Crystal record: Pb2Ge2SSe3 (Cmmm)

This crystal was modelled from Sn2Ge2SSe3 (Cmmm; itself made from GeSe by substitution) by replacing Sn by Pb.

Structure relaxed by r2SCAN in the program VASP. Also run on that structure: TASK (GPAW). Relaxed separately: PBEsol (VASP) and the machine-learned potential PET-OMat-S.

Computing times, on virtual CPUs of a shared Intel Xeon server
Method | k-points | One run
r2SCAN (VASP) | 6×6×10 | not given
r2SCAN (GPAW) | 6×6×10 | 4 min on 8 CPUs
PBEsol (VASP) | 6×6×10 | not given
revTPSS (VASP) | 6×6×10 | not given
TASK (GPAW) | 6×6×10 | 7.1 min on 4 CPUs
PET-OMat-S | n/a | under 1 s on 1 CPU
One run is the wall time to compute the 8-atom cell from scratch, at fixed geometry with those k-points, plus any analysis of its bands, orbitals and charges, which differs between methods.

A machine-learned potential finds that this structure, once disturbed, distorts and gains at least 72 meV per atom. Spin-orbit coupling is left out of the properties listed below, though the crystal holds Pb. The formation energy's elemental references include the S8 molecule. TASK is a meta-GGA for band gaps, whose exchange depends strongly on the kinetic energy density, with LDA correlation.

Property | r2SCAN | PBEsol | PET-OMat-S | TASK
Band gap (eV) | 0.00 | 0.00 | n/a | 0.28
Formation energy (eV/atom) | −0.333 | −0.319 | −0.315 | n/a
Volume per atom (Å³) | 25.50 | 24.62 | 26.11 | n/a
Bulk modulus (GPa) | n/a | n/a | 51 | n/a

It has no band gap in r2SCAN.

At 0 K, PET-OMat-S finds it unstable, with imaginary vibration at the zone centre (down to 162i cm⁻¹).

The crystal is orthorhombic (Cmmm). Its primitive cell in fractional coordinates:
a, b, c = 7.232, 7.232, 4.147 Å; α, β, γ = 90°, 90°, 109.84°
S 0 0 0
Ge 0.7463 0.2537 0
Ge 0.2537 0.7463 0
Se 0.5 0.5 0
Se 0 0.5 0.5
Se 0.5 0 0.5
Pb 0.2392 0.2392 0.5
Pb 0.7608 0.7608 0.5

Ge has 1 S at 3.00 and 5 Se at 2.91 to 2.94 Å; Pb has 2 S at 2.87 and 4 Se at 2.96 to 3.00 Å.